Relaxed structures: Ga2O3

Biaxial strain was applied to Ga2O3 in the (10-10) plane. Positive strain is tensile. The atoms and the rest of the lattice relaxed, so that the only stress is the imposed one.

Ga2O3 (R-3c), -2.4% biaxial strain in the (10-10) plane, relaxed in HSE06 (VASP):
{"group": "C2/c", "cell": {"a": 8.822, "b": 4.869, "c": 5.252, "beta": 123.51}, "sites": [["Ga", "8f", 0.1088, 0.2524, 0.0696], ["O", "4e", 0, 0.4459, 0.25], ["O", "8f", 0.1522, 0.0977, 0.752]]}

Ga2O3 (R-3c), -2.4% biaxial strain in the (10-10) plane, relaxed in PBEsol (VASP):
{"group": "C2/c", "cell": {"a": 8.854, "b": 4.886, "c": 5.259, "beta": 123.64}, "sites": [["Ga", "8f", 0.1091, 0.2523, 0.0707], ["O", "4e", 0, 0.4465, 0.25], ["O", "8f", 0.1517, 0.0985, 0.7518]]}

Ga2O3 (R-3c), -2.4% biaxial strain in the (10-10) plane, relaxed in r2SCAN (VASP):
{"group": "C2/c", "cell": {"a": 8.836, "b": 4.878, "c": 5.26, "beta": 123.57}, "sites": [["Ga", "8f", 0.1083, 0.2522, 0.0685], ["O", "4e", 0, 0.4458, 0.25], ["O", "8f", 0.1518, 0.0982, 0.752]]}

Ga2O3 (R-3c), -1.2% biaxial strain in the (10-10) plane, relaxed in HSE06 (VASP):
{"group": "C2/c", "cell": {"a": 8.728, "b": 4.929, "c": 5.29, "beta": 123.08}, "sites": [["Ga", "8f", 0.1072, 0.2511, 0.0681], ["O", "4e", 0, 0.4462, 0.25], ["O", "8f", 0.152, 0.0978, 0.751]]}

Ga2O3 (R-3c), -1.2% biaxial strain in the (10-10) plane, relaxed in PBEsol (VASP):
{"group": "C2/c", "cell": {"a": 8.758, "b": 4.946, "c": 5.297, "beta": 123.19}, "sites": [["Ga", "8f", 0.1075, 0.2511, 0.0691], ["O", "4e", 0, 0.447, 0.25], ["O", "8f", 0.1515, 0.0985, 0.7509]]}

Ga2O3 (R-3c), -1.2% biaxial strain in the (10-10) plane, relaxed in r2SCAN (VASP):
{"group": "C2/c", "cell": {"a": 8.744, "b": 4.938, "c": 5.298, "beta": 123.12}, "sites": [["Ga", "8f", 0.1068, 0.2511, 0.0668], ["O", "4e", 0, 0.4463, 0.25], ["O", "8f", 0.1517, 0.0982, 0.7509]]}

Ga2O3 (R-3c), +1.2% biaxial strain in the (10-10) plane, relaxed in HSE06 (VASP):
{"group": "C2/c", "cell": {"a": 8.561, "b": 5.049, "c": 5.376, "beta": 122.37}, "sites": [["Ga", "8f", 0.104, 0.251, 0.0657], ["O", "4e", 0, 0.0541, 0.25], ["O", "8f", 0.1518, 0.4015, 0.7491]]}

Ga2O3 (R-3c), +1.2% biaxial strain in the (10-10) plane, relaxed in PBEsol (VASP):
{"group": "C2/c", "cell": {"a": 8.588, "b": 5.066, "c": 5.379, "beta": 122.43}, "sites": [["Ga", "8f", 0.1043, 0.2509, 0.0664], ["O", "4e", 0, 0.0529, 0.25], ["O", "8f", 0.1513, 0.4012, 0.7491]]}

Ga2O3 (R-3c), +1.2% biaxial strain in the (10-10) plane, relaxed in r2SCAN (VASP):
{"group": "C2/c", "cell": {"a": 8.575, "b": 5.058, "c": 5.382, "beta": 122.38}, "sites": [["Ga", "8f", 0.1036, 0.2509, 0.0646], ["O", "4e", 0, 0.0532, 0.25], ["O", "8f", 0.1516, 0.4014, 0.7491]]}

Ga2O3 (R-3c), +2.4% biaxial strain in the (10-10) plane, relaxed in HSE06 (VASP):
{"group": "C2/c", "cell": {"a": 8.486, "b": 5.109, "c": 5.424, "beta": 122.11}, "sites": [["Ga", "8f", 0.1025, 0.2518, 0.0648], ["O", "4e", 0, 0.0548, 0.25], ["O", "8f", 0.1517, 0.4009, 0.7481]]}

Ga2O3 (R-3c), +2.4% biaxial strain in the (10-10) plane, relaxed in PBEsol (VASP):
{"group": "C2/c", "cell": {"a": 8.513, "b": 5.126, "c": 5.424, "beta": 122.12}, "sites": [["Ga", "8f", 0.1029, 0.2517, 0.0654], ["O", "4e", 0, 0.0534, 0.25], ["O", "8f", 0.1513, 0.4008, 0.7484]]}

Ga2O3 (R-3c), +2.4% biaxial strain in the (10-10) plane, relaxed in r2SCAN (VASP):
{"group": "C2/c", "cell": {"a": 8.503, "b": 5.118, "c": 5.426, "beta": 122.06}, "sites": [["Ga", "8f", 0.1023, 0.2515, 0.0635], ["O", "4e", 0, 0.0537, 0.25], ["O", "8f", 0.1516, 0.4011, 0.7481]]}

Ga2O3 (R-3c), +2.4% biaxial strain in the (10-10) plane, other dimensions held, relaxed in HSE06 (VASP):
{"group": "C2/c", "cell": {"a": 8.641, "b": 5.109, "c": 5.423, "beta": 122.08}, "sites": [["Ga", "8f", 0.1041, 0.2513, 0.0657], ["O", "4e", 0, 0.055, 0.25], ["O", "8f", 0.1518, 0.4009, 0.7494]]}

Ga2O3 (R-3c), +2.4% biaxial strain in the (10-10) plane, other dimensions held, relaxed in PBEsol (VASP):
{"group": "C2/c", "cell": {"a": 8.67, "b": 5.126, "c": 5.427, "beta": 122.17}, "sites": [["Ga", "8f", 0.1043, 0.2512, 0.0662], ["O", "4e", 0, 0.0536, 0.25], ["O", "8f", 0.1513, 0.4006, 0.7493]]}

Ga2O3 (R-3c), +2.4% biaxial strain in the (10-10) plane, other dimensions held, relaxed in r2SCAN (VASP):
{"group": "C2/c", "cell": {"a": 8.657, "b": 5.118, "c": 5.429, "beta": 122.11}, "sites": [["Ga", "8f", 0.1038, 0.2511, 0.0647], ["O", "4e", 0, 0.0539, 0.25], ["O", "8f", 0.1515, 0.4009, 0.7492]]}
